Relaxed structures: InBiS

In a sheet of InBiS, one S atom in 12 was replaced by Se, Te or I. All runs used one cell of 36 atoms, in which the atoms and the in-plane lattice relaxed.

A sheet of InBiS, relaxed in r2SCAN:
36
Lattice="12.2396 7.9609 0 -12.2396 7.9609 0 0 0 16.1323" pbc="T T F"
S -6.12 6.225 6.509
S -2.04 6.225 6.509
S 2.04 6.225 6.509
S 6.12 6.225 6.509
S -2.04 14.185 6.509
S 2.04 14.185 6.509
Bi 0 2.507 6.966
Bi -8.16 10.468 6.966
Bi -4.08 10.468 6.966
Bi 0 10.468 6.966
Bi 4.08 10.468 6.966
Bi 8.16 10.468 6.966
In -8.16 7.601 7.203
In -4.08 7.601 7.203
In 0 7.601 7.203
In 4.08 7.601 7.203
In 8.16 7.601 7.203
In 0 15.562 7.203
In -6.12 5.303 8.929
In -2.04 5.303 8.929
In 2.04 5.303 8.929
In 6.12 5.303 8.929
In -2.04 13.264 8.929
In 2.04 13.264 8.929
Bi -2.04 2.436 9.167
Bi 2.04 2.436 9.167
Bi -6.12 10.397 9.167
Bi -2.04 10.397 9.167
Bi 2.04 10.397 9.167
Bi 6.12 10.397 9.167
S -8.16 6.68 9.623
S -4.08 6.68 9.623
S 0 6.68 9.623
S 4.08 6.68 9.623
S 8.16 6.68 9.623
S 0 14.64 9.623

A sheet of InBiS, relaxed in PBEsol:
36
Lattice="12.0833 7.6757 0 -12.0833 7.6757 0 0 0 16.1323" pbc="T T F"
S -6.042 5.908 6.51
S -2.014 5.908 6.51
S 2.014 5.908 6.51
S 6.042 5.908 6.51
S -2.014 13.584 6.51
S 2.014 13.584 6.51
Bi 0 2.511 6.966
Bi -8.056 10.186 6.966
Bi -4.028 10.186 6.966
Bi 0 10.186 6.966
Bi 4.028 10.186 6.966
Bi 8.056 10.186 6.966
In -8.056 7.328 7.156
In -4.028 7.328 7.156
In 0 7.328 7.156
In 4.028 7.328 7.156
In 8.056 7.328 7.156
In 0 15.003 7.156
In -6.042 5.114 8.976
In -2.014 5.114 8.976
In 2.014 5.114 8.976
In 6.042 5.114 8.976
In -2.014 12.79 8.976
In 2.014 12.79 8.976
Bi -2.014 2.255 9.166
Bi 2.014 2.255 9.166
Bi -6.042 9.931 9.166
Bi -2.014 9.931 9.166
Bi 2.014 9.931 9.166
Bi 6.042 9.931 9.166
S -8.056 6.533 9.623
S -4.028 6.533 9.623
S 0 6.533 9.623
S 4.028 6.533 9.623
S 8.056 6.533 9.623
S 0 14.209 9.623

A sheet of InBiS, relaxed in HSE06:
36
Lattice="12.2235 8.0517 0 -12.2235 8.0517 0 0 0 16.1323" pbc="T T F"
S -6.112 6.336 6.516
S -2.037 6.336 6.516
S 2.037 6.336 6.516
S 6.112 6.336 6.516
S -2.037 14.388 6.516
S 2.037 14.388 6.516
Bi 0 2.5 6.972
Bi -8.149 10.552 6.972
Bi -4.074 10.552 6.972
Bi 0 10.552 6.972
Bi 4.074 10.552 6.972
Bi 8.149 10.552 6.972
In -8.149 7.693 7.232
In -4.074 7.693 7.232
In 0 7.693 7.232
In 4.074 7.693 7.232
In 8.149 7.693 7.232
In 0 15.745 7.232
In -6.112 5.358 8.901
In -2.037 5.358 8.901
In 2.037 5.358 8.901
In 6.112 5.358 8.901
In -2.037 13.41 8.901
In 2.037 13.41 8.901
Bi -2.037 2.499 9.161
Bi 2.037 2.499 9.161
Bi -6.112 10.551 9.161
Bi -2.037 10.551 9.161
Bi 2.037 10.551 9.161
Bi 6.112 10.551 9.161
S -8.149 6.715 9.617
S -4.074 6.715 9.617
S 0 6.715 9.617
S 4.074 6.715 9.617
S 8.149 6.715 9.617
S 0 14.767 9.617

A sheet of InBiS, relaxed in HISS:
36
Lattice="12.1786 8.0269 0 -12.1786 8.0269 0 0 0 16.1323" pbc="T T F"
S -6.089 6.329 6.534
S -2.03 6.329 6.534
S 2.03 6.329 6.534
S 6.089 6.329 6.534
S -2.03 14.356 6.534
S 2.03 14.356 6.534
Bi 0 2.48 6.98
Bi -8.119 10.507 6.98
Bi -4.06 10.507 6.98
Bi 0 10.507 6.98
Bi 4.06 10.507 6.98
Bi 8.119 10.507 6.98
In -8.119 7.667 7.236
In -4.06 7.667 7.236
In 0 7.667 7.236
In 4.06 7.667 7.236
In 8.119 7.667 7.236
In 0 15.694 7.236
In -6.089 5.344 8.896
In -2.03 5.344 8.896
In 2.03 5.344 8.896
In 6.089 5.344 8.896
In -2.03 13.371 8.896
In 2.03 13.371 8.896
Bi -2.03 2.504 9.152
Bi 2.03 2.504 9.152
Bi -6.089 10.531 9.152
Bi -2.03 10.531 9.152
Bi 2.03 10.531 9.152
Bi 6.089 10.531 9.152
S -8.119 6.682 9.598
S -4.06 6.682 9.598
S 0 6.682 9.598
S 4.06 6.682 9.598
S 8.119 6.682 9.598
S 0 14.709 9.598

Se substituting for S in a sheet of InBiS, 1 in 12, relaxed in r2SCAN:
36
Lattice="12.2584 7.9706 0 -12.2584 7.9706 0 0 0 16.1323" pbc="T T F"
Se 2.043 6.16 6.325
S -6.145 6.236 6.528
S -2.085 6.239 6.503
S 6.171 6.239 6.503
S -2.028 14.207 6.528
S 2.043 14.206 6.528
Bi 0.005 2.502 6.997
Bi -8.178 10.473 6.997
Bi -4.097 10.484 6.981
Bi -0.014 10.49 6.954
Bi 4.1 10.49 6.954
Bi 8.183 10.484 6.981
In -8.18 7.607 7.238
In -4.111 7.618 7.219
In -0.038 7.619 7.16
In 4.124 7.619 7.16
In 8.197 7.618 7.219
In 0.008 15.578 7.238
In -6.13 5.305 8.944
In -2.047 5.323 8.924
In 2.043 5.311 8.905
In 6.134 5.323 8.924
In -2.042 13.276 8.944
In 2.043 13.259 8.939
Bi 2.043 10.387 9.139
Bi 2.043 2.447 9.2
Bi -2.044 2.459 9.19
Bi -6.128 10.429 9.19
Bi -2.04 10.408 9.168
Bi 6.127 10.408 9.168
S -8.179 6.666 9.649
S -4.092 6.688 9.635
S 0.006 6.703 9.582
S 4.08 6.703 9.582
S 8.178 6.688 9.635
S 0.006 14.636 9.649

Se substituting for S in a sheet of InBiS, 1 in 12, relaxed in PBEsol:
36
Lattice="12.1037 7.6844 0 -12.1037 7.6844 0 0 0 16.1323" pbc="T T F"
Se 2.017 5.838 6.335
S -6.069 5.921 6.528
S -2.06 5.921 6.504
S 6.095 5.921 6.504
S -2 13.605 6.528
S 2.017 13.603 6.525
Bi 0.01 2.508 6.998
Bi -8.08 10.192 6.998
Bi -4.043 10.202 6.98
Bi -0.019 10.207 6.952
Bi 4.054 10.207 6.952
Bi 8.077 10.202 6.98
In -0.04 7.344 7.113
In 4.075 7.344 7.113
In -8.079 7.334 7.191
In -4.061 7.344 7.171
In 8.095 7.344 7.171
In 0.01 15.018 7.191
In -6.054 5.116 8.992
In -2.023 5.134 8.972
In 2.017 5.126 8.957
In 6.058 5.134 8.972
In -2.015 12.8 8.992
In 2.017 12.781 8.983
Bi 2.017 9.917 9.13
Bi -2.018 2.278 9.188
Bi 2.017 2.268 9.205
Bi -2.014 9.94 9.168
Bi 6.049 9.94 9.168
Bi -6.051 9.962 9.188
S -8.077 6.517 9.648
S -4.042 6.542 9.635
S 8.076 6.542 9.635
S 0.003 6.557 9.583
S 4.031 6.557 9.583
S 0.008 14.202 9.648

Se substituting for S in a sheet of InBiS, 1 in 12, relaxed in HSE06:
36
Lattice="12.2425 8.0592 0 -12.2425 8.0592 0 0 0 16.1323" pbc="T T F"
Se 2.04 6.261 6.332
S -6.139 6.348 6.534
S -2.083 6.348 6.509
S 6.164 6.348 6.509
S -2.023 14.408 6.534
S 2.04 14.406 6.534
Bi 0.011 2.5 7.01
Bi -8.173 10.559 7.01
Bi -4.091 10.566 6.985
Bi -0.015 10.569 6.956
Bi 4.096 10.569 6.956
Bi 8.172 10.566 6.985
In -4.106 7.708 7.246
In -0.036 7.706 7.186
In 4.117 7.706 7.186
In 8.187 7.708 7.246
In -8.171 7.7 7.268
In 0.009 15.759 7.268
In -6.123 5.359 8.915
In -2.046 5.378 8.897
In 2.04 5.363 8.883
In 6.127 5.378 8.897
In -2.038 13.419 8.915
In 2.04 13.401 8.909
Bi 2.04 10.537 9.13
Bi -2.043 2.521 9.183
Bi 2.04 2.509 9.206
Bi -6.119 10.581 9.183
Bi -2.038 10.558 9.16
Bi 6.119 10.558 9.16
S -8.169 6.699 9.642
S -4.088 6.723 9.628
S 0.005 6.737 9.576
S 4.076 6.737 9.576
S 8.169 6.723 9.628
S 0.007 14.758 9.642

Se substituting for S in a sheet of InBiS, 1 in 12, relaxed in HISS:
36
Lattice="12.1964 8.0338 0 -12.1964 8.0338 0 0 0 16.1323" pbc="T T F"
Se 2.033 6.25 6.351
S -2.075 6.339 6.528
S 6.141 6.339 6.528
S -6.116 6.341 6.551
S -2.015 14.375 6.551
S 2.033 14.374 6.553
Bi 0.01 2.48 7.021
Bi -8.141 10.514 7.021
Bi -4.079 10.521 6.993
Bi -0.013 10.522 6.962
Bi 4.078 10.522 6.962
Bi 8.144 10.521 6.993
In -4.091 7.682 7.25
In -0.036 7.678 7.19
In 4.101 7.678 7.19
In 8.157 7.682 7.25
In -8.14 7.674 7.272
In 0.009 15.708 7.272
In -6.101 5.344 8.909
In 2.033 5.348 8.881
In -2.039 5.363 8.893
In 6.104 5.363 8.893
In -2.03 13.378 8.909
In 2.033 13.361 8.904
Bi -2.029 10.537 9.148
Bi 2.033 10.516 9.122
Bi 6.094 10.537 9.148
Bi -2.036 2.527 9.178
Bi 2.033 2.513 9.2
Bi -6.095 10.561 9.178
S -8.138 6.665 9.623
S -4.074 6.69 9.609
S 0.005 6.705 9.558
S 4.061 6.705 9.558
S 8.139 6.69 9.609
S 0.007 14.699 9.623

Te substituting for S in a sheet of InBiS, 1 in 12, relaxed in r2SCAN:
36
Lattice="12.2911 7.9923 0 -12.2911 7.9923 0 0 0 16.1323" pbc="T T F"
Te 2.049 6.088 6.029
S -2.16 6.269 6.492
S 6.257 6.269 6.492
S -6.186 6.259 6.562
S 2.049 14.249 6.561
S -2.008 14.252 6.562
Bi -0.044 10.535 6.936
Bi 4.141 10.535 6.936
Bi 0.013 2.49 7.044
Bi -8.207 10.483 7.044
Bi -4.121 10.515 7.007
Bi 8.218 10.515 7.007
In -0.105 7.658 7.086
In 4.202 7.658 7.086
In -4.164 7.651 7.249
In 8.261 7.651 7.249
In -8.216 7.619 7.301
In 0.022 15.611 7.301
In 2.049 5.335 8.855
In -2.06 5.36 8.912
In 6.157 5.36 8.912
In -6.147 5.311 8.972
In -2.047 13.303 8.972
In 2.049 13.256 8.955
Bi 2.049 10.377 9.089
Bi -2.05 2.5 9.225
Bi 2.049 2.479 9.247
Bi -2.042 10.434 9.176
Bi 6.139 10.434 9.176
Bi -6.144 10.492 9.225
S 0.012 6.745 9.51
S 4.085 6.745 9.51
S -8.212 6.641 9.693
S -4.11 6.705 9.657
S 8.207 6.705 9.657
S 0.017 14.633 9.693

Te substituting for S in a sheet of InBiS, 1 in 12, relaxed in PBEsol:
36
Lattice="12.1389 7.7078 0 -12.1389 7.7078 0 0 0 16.1323" pbc="T T F"
Te 2.023 5.771 6.056
S -2.136 5.95 6.495
S 6.182 5.95 6.495
S -6.112 5.945 6.561
S 2.023 13.649 6.553
S -1.98 13.653 6.561
Bi -0.054 10.254 6.933
Bi 4.1 10.254 6.933
Bi 0.018 2.497 7.039
In -0.111 7.387 7.043
In 4.158 7.387 7.043
Bi -8.111 10.205 7.039
Bi -4.065 10.234 7.006
Bi 8.111 10.234 7.006
In -4.115 7.377 7.2
In 8.161 7.377 7.2
In -8.118 7.347 7.253
In 0.025 15.055 7.253
In 2.023 5.159 8.912
In -6.073 5.122 9.02
In -2.037 5.172 8.962
In 6.083 5.172 8.962
In -2.02 12.829 9.02
In 2.023 12.776 8.996
Bi 2.023 9.906 9.067
Bi -2.025 2.319 9.222
Bi 2.023 2.305 9.249
Bi -6.067 10.026 9.222
Bi -2.015 9.968 9.177
Bi 6.062 9.968 9.177
S 0.006 6.602 9.514
S 4.041 6.602 9.514
S -8.115 6.491 9.692
S -4.064 6.559 9.657
S 8.11 6.559 9.657
S 0.022 14.198 9.692

Te substituting for S in a sheet of InBiS, 1 in 12, relaxed in HSE06:
36
Lattice="12.2758 8.0759 0 -12.2758 8.0759 0 0 0 16.1323" pbc="T T F"
Te 2.046 6.167 6.048
S -2.158 6.37 6.498
S 6.25 6.37 6.498
S -6.184 6.372 6.566
S -2 14.448 6.566
S 2.046 14.442 6.567
Bi -0.044 10.603 6.931
Bi 4.136 10.603 6.931
Bi -4.116 10.594 7.007
Bi 8.208 10.594 7.007
Bi 0.028 2.495 7.067
In -0.099 7.733 7.112
In 4.191 7.733 7.112
Bi -8.212 10.571 7.067
In -8.209 7.711 7.329
In -4.158 7.737 7.271
In 8.25 7.737 7.271
In 0.025 15.787 7.329
In -6.143 5.363 8.939
In -2.061 5.411 8.887
In 2.046 5.379 8.85
In 6.153 5.411 8.887
In -2.041 13.439 8.939
In 2.046 13.392 8.923
Bi 2.046 10.519 9.075
Bi -2.051 2.559 9.216
Bi -6.132 10.635 9.216
Bi -2.038 10.577 9.163
Bi 6.13 10.577 9.163
Bi 2.046 2.534 9.272
S 0.01 6.777 9.507
S 4.082 6.777 9.507
S -4.109 6.737 9.646
S 8.201 6.737 9.646
S -8.203 6.672 9.684
S 0.019 14.748 9.684

Te substituting for S in a sheet of InBiS, 1 in 12, relaxed in HISS:
36
Lattice="12.2294 8.0487 0 -12.2294 8.0487 0 0 0 16.1323" pbc="T T F"
Te 2.038 6.152 6.067
S -2.152 6.36 6.517
S 6.228 6.36 6.517
S -6.161 6.362 6.583
S -1.992 14.411 6.583
S 2.038 14.407 6.584
Bi -0.044 10.554 6.936
Bi 4.121 10.554 6.936
Bi -4.104 10.546 7.016
Bi 8.18 10.546 7.016
Bi 0.028 2.475 7.082
In -0.099 7.704 7.113
In 4.175 7.704 7.113
Bi -8.181 10.524 7.082
In -8.178 7.684 7.334
In -4.144 7.709 7.275
In 8.22 7.709 7.275
In 0.025 15.733 7.334
In 2.038 5.365 8.85
In -6.12 5.346 8.932
In -2.054 5.397 8.885
In 6.13 5.397 8.885
In 2.038 13.347 8.915
In -2.033 13.395 8.932
Bi 2.038 10.494 9.064
Bi -2.045 2.565 9.212
Bi -6.108 10.613 9.212
Bi -2.03 10.553 9.151
Bi 6.107 10.553 9.151
Bi 2.038 2.54 9.27
S 0.009 6.745 9.488
S 4.067 6.745 9.488
S -4.096 6.703 9.628
S 8.172 6.703 9.628
S -8.173 6.635 9.664
S 0.02 14.684 9.664

I substituting for S in a sheet of InBiS, 1 in 12, relaxed in r2SCAN:
36
Lattice="12.3736 7.9795 0 -12.3736 7.9795 0 0 0 16.1323" pbc="T T F"
I 2.062 6.314 5.868
S -6.266 6.236 6.542
S -2.221 6.239 6.474
S 6.346 6.239 6.474
S -1.983 14.215 6.542
S 2.062 14.247 6.534
Bi -0.047 10.548 6.886
Bi 4.172 10.548 6.886
Bi -4.168 10.49 6.996
Bi 8.293 10.49 6.996
Bi 0.053 2.512 7.137
Bi -8.302 10.491 7.137
In -4.248 7.624 7.225
In 8.373 7.624 7.225
In -0.288 7.707 7.16
In 4.413 7.707 7.16
In -8.285 7.626 7.287
In 0.036 15.605 7.287
In -2.139 5.355 8.927
In 6.263 5.355 8.927
In 2.062 13.261 8.93
In -6.227 5.297 8.966
Bi 2.062 10.372 9.028
In -2.023 13.276 8.966
In 2.062 5.188 9.09
Bi -2.052 10.393 9.138
Bi 6.177 10.393 9.138
Bi -2.086 2.496 9.247
Bi -6.163 10.475 9.247
Bi 2.062 2.132 9.351
S -0.087 6.761 9.484
S 4.211 6.761 9.484
S -4.191 6.699 9.639
S 8.315 6.699 9.639
S -8.285 6.638 9.681
S 0.036 14.618 9.681

I substituting for S in a sheet of InBiS, 1 in 12, relaxed in PBEsol:
36
Lattice="12.2564 7.6218 0 -12.2564 7.6218 0 0 0 16.1323" pbc="T T F"
I 2.043 5.795 6.016
S -6.184 5.822 6.55
S -2.182 5.822 6.497
S 6.268 5.822 6.497
S -1.987 13.444 6.55
S 2.043 13.457 6.54
Bi -0.027 10.234 6.936
Bi 4.112 10.234 6.936
Bi -0.03 2.489 7.026
Bi -8.141 10.111 7.026
Bi -4.114 10.135 7.013
Bi 8.199 10.135 7.013
In -0.295 7.381 7.09
In 4.38 7.381 7.09
In -8.192 7.244 7.186
In -4.186 7.264 7.167
In 8.272 7.264 7.167
In 0.021 14.866 7.186
In -2.098 5.101 8.998
In 6.184 5.101 8.998
In 2.043 12.698 9.03
In 2.043 5.049 9.109
In -6.154 5.076 9.052
Bi 2.043 9.82 9.072
In -2.017 12.698 9.052
Bi 2.043 2.135 9.172
Bi -2.049 2.243 9.23
Bi -2.031 9.809 9.157
Bi 6.116 9.809 9.157
Bi -6.122 9.865 9.23
S -0.014 6.528 9.494
S 4.1 6.528 9.494
S -8.198 6.49 9.672
S -4.115 6.507 9.653
S 8.201 6.507 9.653
S 0.027 14.112 9.672

I substituting for S in a sheet of InBiS, 1 in 12, relaxed in HSE06:
36
Lattice="12.3591 8.0807 0 -12.3591 8.0807 0 0 0 16.1323" pbc="T T F"
I 2.06 6.436 5.891
S -6.264 6.374 6.537
S -2.222 6.359 6.483
S 6.341 6.359 6.483
S -1.975 14.455 6.537
S 2.06 14.484 6.526
Bi -0.049 10.628 6.875
Bi 4.169 10.628 6.875
Bi -4.167 10.587 6.996
Bi 8.287 10.587 6.996
Bi 0.069 2.52 7.165
In -0.285 7.799 7.202
In 4.405 7.799 7.202
Bi -8.308 10.601 7.165
In -8.281 7.741 7.314
In -4.243 7.729 7.251
In 8.363 7.729 7.251
In 0.042 15.822 7.314
In -6.227 5.36 8.914
In -2.147 5.42 8.903
In 6.266 5.42 8.903
In -2.012 13.441 8.914
In 2.06 13.425 8.877
Bi 2.06 10.544 9.006
In 2.06 5.218 9.132
Bi -2.047 10.569 9.12
Bi 6.167 10.569 9.12
Bi -2.09 2.567 9.24
Bi -6.149 10.648 9.24
Bi 2.06 2.138 9.378
S -0.109 6.813 9.495
S 4.229 6.813 9.495
S -4.202 6.74 9.627
S 8.322 6.74 9.627
S -8.279 6.676 9.662
S 0.039 14.756 9.662
